Magnetic moments of Cs2CrV2O8 (Pba2)

The starting structure is that of Rb2V3O8 (P4bm), with the V on one of its sites replaced by Cr, and Rb replaced by Cs.

Method
VASP relaxed the atoms and the lattice in PBE+U, with PBE PAW potentials (O, V_pv, Cr_pv, Cs_sv), a 520 eV cutoff, Gaussian smearing of 0.05 eV, U = 3.25 eV on V d, U = 3.7 eV on Cr d and 3×3×4 k-points along the computed cell's own vectors. r2SCAN was run once at that geometry, with no U, from the same starting spins. Its potential for Cr has the 3p shell in the core. The spins are collinear and spin–orbit coupling is left out, so no moment has an orbital part. An atom's moment is the part within a sphere round it, so the atoms' moments needn't add up to the cell's. In a test, such moments on V to Ni lay typically 0.2 to 0.4 μB from measured ordered moments. In a test, a search of spin orders like the one below ended with antiparallel spins for three in four known antiferromagnets, and with parallel ones for seven in eight ferromagnets.

Computing times, on virtual CPUs of a shared Intel Xeon server
Method | k-points | Work | Runs | Total CPU time
PBE+U (VASP) | 3×3×4 | 1 cell of 26 atoms, relaxed | 15 | 16 h
r2SCAN (VASP) | 3×3×4 | 1 cell of 26 atoms, fixed geometry | 1 | 2.6 h
A total includes any relaxation, mostly from another method's geometry, and further runs for band edges, spin states, other properties or references, whose cells and meshes can differ.

The PBE+U formation energy is against the pure elements, each relaxed by the same method but with no U on V or Cr. It includes the fitted corrections of Wang et al. (2021) that the Materials Project uses: −0.687 eV for each O, −1.700 eV for each V and −1.999 eV for each Cr. In a test on known compounds, such values lay typically 0.05 eV per atom from measured enthalpies, and over 0.18 in one case of ten. It doesn't show whether the crystal is stable against other compounds.

Results
Property | Method and value
Net spin moment of the 26-atom cell | PBE+U gives 4.00 μB, r2SCAN gives 4.00 μB
Formation energy | PBE+U gives −2.302 eV/atom
Volume | PBE+U gives 19.58 Å³ per atom

In PBE+U the state given has parallel spins, and a gap at the computed k-points. Its spins started with sizes of 3 μB on V and 4 μB on Cr. The crystal was first relaxed from a start with parallel spins, and one other pattern of signs was then tried at that geometry. The first state was taken further. The other had antiparallel spins that cancel, and lay 16 meV per atom of Cr above it. An order that wasn't tried may lie lower. While the symmetry was kept, the lowest of these states had partly filled d levels and no gap. So it was relaxed again with no symmetry, which lets the d orbitals fill otherwise. That lowered it by 22 meV per atom, and gave the structure and values here. The orders weren't compared again. Any distortions of under 0.02 Å were then averaged out. The crystal started in the space group P4bm and ended in Pba2. That change may belong to this one state at 0 K, and need not be seen in a sample.

Structure
The crystal is orthorhombic, Pba2 (No. 32), with a = 8.964 Å, b = 9.142 Å, c = 6.211 Å. These and the sites are of the conventional cell, and the computed one has 26 atoms.

Element | Site | Position | Spin moment in PBE+U (μB) | Spin moment in r2SCAN (μB)
O | 2a | 0, 0, 0.7305 | −0.12 | −0.08
O | 4c | 0.0889, 0.1967, 0.3937 | −0.01 | 0.00
O | 4c | 0.3130, 0.4185, 0.3684 | −0.02 | −0.02
O | 2b | 0, 1/2, 0.3708 | 0.00 | 0.01
O | 4c | 0.1370, 0.3802, 0.7462 | −0.01 | −0.01
V | 4c | 0.1376, 0.3707, 0.4787 | 0.05 | 0.07
Cr | 2a | 0, 0, 0.4632 | 2.06 | 1.94
Cs | 4c | 0.3286, 0.1735, 0.9966 | 0.00 | 0.00